Computed properties of Sr2InTaO6 (P4/mmm)

The starting structure is that of Sr2AlTaO6 (P4/mmm), with Al replaced by In.

Method
We optimised the atoms and lattice with plane-wave PBE in GPAW, keeping the symmetry. We then ran the hybrid HSE06@PBE (GPAW) on the result. For comparison we relaxed it with the machine-learned potential SevenNet-0+D3(BJ).

Computing times, on virtual CPUs of a shared server
Method | k-points | One run
PBE (GPAW) | 6×6×3 | 2.8 min on 2 CPUs
r2SCAN (VASP) | 6×6×3 | not given
HSE06@PBE (GPAW) | 4×4×2 | 3 min on 4 CPUs
SevenNet-0+D3(BJ) | n/a | under 1 s on 1 CPU
One run is the wall time to compute the 10-atom cell from scratch, at fixed geometry with those k-points, plus any analysis of its bands, orbitals and charges, which differs between methods.

A machine-learned potential finds that this structure, once disturbed, distorts and gains at least 42 meV per atom.

Properties
Property | Method and value
Band gap (eV) | PBE gives 0.83, HSE06@PBE gives 2.52
Formation energy (eV/atom) | PBE gives −2.569, SevenNet-0+D3(BJ) gives −2.718
Volume per atom (Å³) | PBE gives 14.14, SevenNet-0+D3(BJ) gives 13.88
Bulk modulus (GPa) | SevenNet-0+D3(BJ) gives 152

In PBE the gap is indirect; the valence edge is mainly O p and In d; the conduction edge is mainly Ta d. In Quantum ESPRESSO, PBE gives a band gap of 0.96 eV.

Experiment
A sample of this composition has been made, with a cell that fits P21/c (Barnes et al., 2006).

Stability
At 0 K, SevenNet-0+D3(BJ) finds it unstable, with imaginary vibration at the zone centre (down to 94i cm⁻¹). In PBE another structure, of space group C2/m, lies 90 meV/atom lower.

Structure
data_Sr2InTaO6
_symmetry_space_group_name_H-M 'P4/mmm'
_symmetry_Int_Tables_number 123
_cell_length_a 4.108
_cell_length_b 4.108
_cell_length_c 8.377
_cell_angle_alpha 90
_cell_angle_beta 90
_cell_angle_gamma 90
loop_
_atom_site_label
_atom_site_fract_x
_atom_site_fract_y
_atom_site_fract_z
O1 0 0.5 0
O2 0 0.5 0.5
O3 0.5 0.5 0.2327
Sr1 0 0 0.2782
In1 0.5 0.5 0.5
Ta1 0.5 0.5 0